Relaxed structures: MgSe

Biaxial strain was applied to MgSe in the (0001) plane. Positive strain is tensile. The atoms and the rest of the lattice relaxed, so that the only stress is the imposed one.

MgSe (P63/mmc), relaxed in WC (GPAW):
{"group": "P6_3/mmc", "cell": {"a": 3.834, "c": 6.404}, "sites": [["Mg", "2a", 0, 0, 0], ["Se", "2c", "1/3", "2/3", 0.25]]}

MgSe (P63/mmc), relaxed in LAK (VASP):
{"group": "P6_3/mmc", "cell": {"a": 3.871, "c": 6.407}, "sites": [["Mg", "2a", 0, 0, 0], ["Se", "2c", "1/3", "2/3", 0.25]]}

MgSe (P63/mmc), +1% biaxial strain in the (0001) plane, relaxed in r2SCAN (VASP):
{"group": "P6_3/mmc", "cell": {"a": 3.879, "c": 6.381}, "sites": [["Mg", "2a", 0, 0, 0], ["Se", "2c", "1/3", "2/3", 0.25]]}

MgSe (P63/mmc), +1% biaxial strain in the (0001) plane, relaxed in PBEsol (Quantum ESPRESSO):
{"group": "P6_3/mmc", "cell": {"a": 3.864, "c": 6.362}, "sites": [["Mg", "2a", 0, 0, 0], ["Se", "2c", "1/3", "2/3", 0.25]]}

MgSe (P63/mmc), +1% biaxial strain in the (0001) plane, relaxed in WC (GPAW):
{"group": "P6_3/mmc", "cell": {"a": 3.873, "c": 6.378}, "sites": [["Mg", "2a", 0, 0, 0], ["Se", "2c", "1/3", "2/3", 0.25]]}

MgSe (P63/mmc), +1% biaxial strain in the (0001) plane, relaxed in LAK (VASP):
{"group": "P6_3/mmc", "cell": {"a": 3.91, "c": 6.384}, "sites": [["Mg", "2a", 0, 0, 0], ["Se", "2c", "1/3", "2/3", 0.25]]}

MgSe (P63/mmc), +1% biaxial strain in the (0001) plane, relaxed in vdW-DF-C09 (SIESTA):
{"group": "P6_3/mmc", "cell": {"a": 3.893, "c": 6.417}, "sites": [["Mg", "2a", 0, 0, 0], ["Se", "2c", "1/3", "2/3", 0.25]]}

MgSe (P63/mmc), +2% biaxial strain in the (0001) plane, relaxed in r2SCAN (VASP):
{"group": "P6_3/mmc", "cell": {"a": 3.918, "c": 6.359}, "sites": [["Mg", "2a", 0, 0, 0], ["Se", "2c", "1/3", "2/3", 0.25]]}

MgSe (P63/mmc), +2% biaxial strain in the (0001) plane, relaxed in PBEsol (Quantum ESPRESSO):
{"group": "P6_3/mmc", "cell": {"a": 3.903, "c": 6.337}, "sites": [["Mg", "2a", 0, 0, 0], ["Se", "2c", "1/3", "2/3", 0.25]]}

MgSe (P63/mmc), +2% biaxial strain in the (0001) plane, relaxed in WC (GPAW):
{"group": "P6_3/mmc", "cell": {"a": 3.911, "c": 6.352}, "sites": [["Mg", "2a", 0, 0, 0], ["Se", "2c", "1/3", "2/3", 0.25]]}

MgSe (P63/mmc), +2% biaxial strain in the (0001) plane, relaxed in LAK (VASP):
{"group": "P6_3/mmc", "cell": {"a": 3.949, "c": 6.362}, "sites": [["Mg", "2a", 0, 0, 0], ["Se", "2c", "1/3", "2/3", 0.25]]}

MgSe (P63/mmc), +2% biaxial strain in the (0001) plane, relaxed in vdW-DF-C09 (SIESTA):
{"group": "P6_3/mmc", "cell": {"a": 3.931, "c": 6.391}, "sites": [["Mg", "2a", 0, 0, 0], ["Se", "2c", "1/3", "2/3", 0.25]]}

MgSe (P63/mmc), +3% biaxial strain in the (0001) plane, relaxed in r2SCAN (VASP):
{"group": "P6_3/mmc", "cell": {"a": 3.956, "c": 6.337}, "sites": [["Mg", "2a", 0, 0, 0], ["Se", "2c", "1/3", "2/3", 0.25]]}

MgSe (P63/mmc), +3% biaxial strain in the (0001) plane, relaxed in PBEsol (Quantum ESPRESSO):
{"group": "P6_3/mmc", "cell": {"a": 3.941, "c": 6.312}, "sites": [["Mg", "2a", 0, 0, 0], ["Se", "2c", "1/3", "2/3", 0.25]]}

MgSe (P63/mmc), +3% biaxial strain in the (0001) plane, relaxed in WC (GPAW):
{"group": "P6_3/mmc", "cell": {"a": 3.949, "c": 6.328}, "sites": [["Mg", "2a", 0, 0, 0], ["Se", "2c", "1/3", "2/3", 0.25]]}

MgSe (P63/mmc), +3% biaxial strain in the (0001) plane, relaxed in LAK (VASP):
{"group": "P6_3/mmc", "cell": {"a": 3.987, "c": 6.341}, "sites": [["Mg", "2a", 0, 0, 0], ["Se", "2c", "1/3", "2/3", 0.25]]}

MgSe (P63/mmc), +3% biaxial strain in the (0001) plane, relaxed in vdW-DF-C09 (SIESTA):
{"group": "P6_3/mmc", "cell": {"a": 3.97, "c": 6.368}, "sites": [["Mg", "2a", 0, 0, 0], ["Se", "2c", "1/3", "2/3", 0.25]]}

MgSe (P63/mmc), +3% biaxial strain in the (0001) plane, other dimensions held, relaxed in r2SCAN (VASP):
{"group": "P6_3/mmc", "cell": {"a": 3.956, "c": 6.404}, "sites": [["Mg", "2a", 0, 0, 0], ["Se", "2c", "1/3", "2/3", 0.25]]}

MgSe (P63/mmc), +3% biaxial strain in the (0001) plane, other dimensions held, relaxed in PBEsol (Quantum ESPRESSO):
{"group": "P6_3/mmc", "cell": {"a": 3.941, "c": 6.389}, "sites": [["Mg", "2a", 0, 0, 0], ["Se", "2c", "1/3", "2/3", 0.25]]}

MgSe (P63/mmc), +3% biaxial strain in the (0001) plane, other dimensions held, relaxed in WC (GPAW):
{"group": "P6_3/mmc", "cell": {"a": 3.949, "c": 6.404}, "sites": [["Mg", "2a", 0, 0, 0], ["Se", "2c", "1/3", "2/3", 0.25]]}

MgSe (P63/mmc), +3% biaxial strain in the (0001) plane, other dimensions held, relaxed in LAK (VASP):
{"group": "P6_3/mmc", "cell": {"a": 3.987, "c": 6.408}, "sites": [["Mg", "2a", 0, 0, 0], ["Se", "2c", "1/3", "2/3", 0.25]]}

MgSe (P63/mmc), +3% biaxial strain in the (0001) plane, other dimensions held, relaxed in vdW-DF-C09 (SIESTA):
{"group": "P6_3/mmc", "cell": {"a": 3.97, "c": 6.441}, "sites": [["Mg", "2a", 0, 0, 0], ["Se", "2c", "1/3", "2/3", 0.25]]}
